Relaxed structures: In2TeSe

Films of In2TeSe with (11-20) faces were cut to different thicknesses. Each has the bulk's composition, and bare surfaces. Indices refer to the conventional cell of the ordered crystal (R-3m). On the cubic axes of the simpler crystal in which Se and Te aren't told apart, (11-20) is of the type {110}. The in-plane lattice was held at the bulk's, and all atoms relaxed.

In2TeSe (R-3m), relaxed in GAM (VASP):
{"group": "R-3m", "cell": {"a": 4.48, "c": 21.866}, "sites": [["In", "6c", 0, 0, 0.2547], ["Se", "3a", 0, 0, 0], ["Te", "3b", 0, 0, 0.5]]}

The (11-20) surface of In2TeSe (R-3m), 4.2 Å film, relaxed in r2SCAN (VASP):
8
Lattice="7.3713 0.0018 0 -2.5025 7.0028 0 0 0 15.1241" pbc="T T F"
Te 3.686 0.001 6.09
Se -1.251 3.501 6.433
In 1.201 1.75 6.969
In 3.668 5.255 6.969
In 4.919 1.754 8.156
In -0.05 5.251 8.156
Se 0 0 8.691
Te 2.434 3.502 9.034

The (11-20) surface of In2TeSe (R-3m), 4.2 Å film, relaxed in PBEsol (VASP):
8
Lattice="7.292 0.0014 0 -2.4759 6.9284 0 0 0 15.1241" pbc="T T F"
Te 3.646 0.001 6.088
Se -1.238 3.464 6.401
In 1.179 1.739 6.98
In 3.637 5.191 6.98
In 4.875 1.727 8.144
In -0.059 5.203 8.144
Se 0 0 8.723
Te 2.408 3.465 9.036

The (11-20) surface of In2TeSe (R-3m), 4.2 Å film, relaxed in GAM (VASP):
8
Lattice="7.7347 0.0178 0 -2.6108 7.3058 0 0 0 15.1241" pbc="T T F"
Te 3.867 0.009 6.086
Se -1.305 3.653 6.464
In 1.305 1.763 6.961
In 3.819 5.561 6.961
In 5.125 1.908 8.163
In -0.001 5.416 8.163
Se 0 0 8.66
Te 2.562 3.662 9.039

The (11-20) surface of In2TeSe (R-3m), 6.4 Å film, relaxed in r2SCAN (VASP):
12
Lattice="7.3713 0.0018 0 -2.5025 7.0028 0 0 0 17.2481" pbc="T T F"
Te 3.686 0.001 6.531
In 1.051 1.701 6.541
In 3.818 5.304 6.541
Se -1.251 3.501 6.746
Se 0 0 8.624
In 4.965 1.76 8.624
Te 2.434 3.502 8.624
In -0.096 5.244 8.624
Se -1.251 3.501 10.502
Te 3.686 0.001 10.717
In 1.051 1.701 10.708
In 3.818 5.304 10.708

The (11-20) surface of In2TeSe (R-3m), 6.4 Å film, relaxed in PBEsol (VASP):
12
Lattice="7.292 0.0014 0 -2.4759 6.9284 0 0 0 17.2481" pbc="T T F"
Te 3.646 0.001 6.524
In 1.043 1.679 6.569
In 3.773 5.251 6.569
Se -1.238 3.464 6.729
Se 0 0 8.624
In 4.914 1.739 8.624
Te 2.408 3.465 8.624
In -0.098 5.191 8.624
Se -1.238 3.464 10.519
Te 3.646 0.001 10.724
In 1.043 1.679 10.68
In 3.773 5.251 10.68

The (11-20) surface of In2TeSe (R-3m), 6.4 Å film, relaxed in GAM (VASP):
12
Lattice="7.7347 0.0178 0 -2.6108 7.3058 0 0 0 17.2481" pbc="T T F"
Te 3.867 0.009 6.501
In 1.118 1.797 6.49
In 4.006 5.526 6.49
Se -1.305 3.653 6.716
Se 0 0 8.624
In 5.201 1.867 8.624
Te 2.562 3.662 8.624
In -0.077 5.456 8.624
Se -1.305 3.653 10.532
Te 3.867 0.009 10.747
In 1.118 1.797 10.758
In 4.006 5.526 10.758

The (11-20) surface of In2TeSe (R-3m), 8.5 Å film, relaxed in r2SCAN (VASP):
16
Lattice="7.3713 0.0018 0 -2.5025 7.0028 0 0 0 19.3722" pbc="T T F"
In 0.835 1.428 6.366
In 4.033 5.576 6.366
Te 3.686 0.001 6.67
Se -1.251 3.501 6.853
Te 2.434 3.502 8.536
In 4.924 1.778 8.612
In -0.056 5.227 8.612
Se 0 0 8.835
Se -1.251 3.501 10.537
Te 3.686 0.001 10.836
In 1.196 1.726 10.76
In 3.673 5.279 10.76
Se 0 0 12.519
Te 2.434 3.502 12.703
In 5.285 2.075 13.006
In -0.416 4.93 13.006

The (11-20) surface of In2TeSe (R-3m), 8.5 Å film, relaxed in PBEsol (VASP):
16
Lattice="7.292 0.0014 0 -2.4759 6.9284 0 0 0 19.3722" pbc="T T F"
In 0.836 1.408 6.522
In 3.98 5.522 6.522
Te 3.646 0.001 6.592
Se -1.238 3.464 6.765
Te 2.408 3.465 8.547
In 4.872 1.742 8.559
In -0.056 5.187 8.559
Se 0 0 8.916
Se -1.238 3.464 10.457
Te 3.646 0.001 10.826
In 1.182 1.723 10.814
In 3.634 5.207 10.814
Se 0 0 12.608
Te 2.408 3.465 12.781
In 5.218 2.058 12.851
In -0.402 4.872 12.851

The (11-20) surface of In2TeSe (R-3m), 8.5 Å film, relaxed in GAM (VASP):
16
Lattice="7.7347 0.0178 0 -2.6108 7.3058 0 0 0 19.3722" pbc="T T F"
In 0.994 1.629 6.201
In 4.13 5.694 6.201
Te 3.867 0.009 6.735
Se -1.305 3.653 6.784
Te 2.562 3.662 8.449
In 5.176 1.968 8.584
In -0.052 5.355 8.584
Se 0 0 8.773
Se -1.305 3.653 10.599
In 1.253 1.702 10.789
In 3.871 5.621 10.789
Te 3.867 0.009 10.923
Se 0 0 12.589
Te 2.562 3.662 12.637
In 5.436 2.041 13.171
In -0.312 5.282 13.171
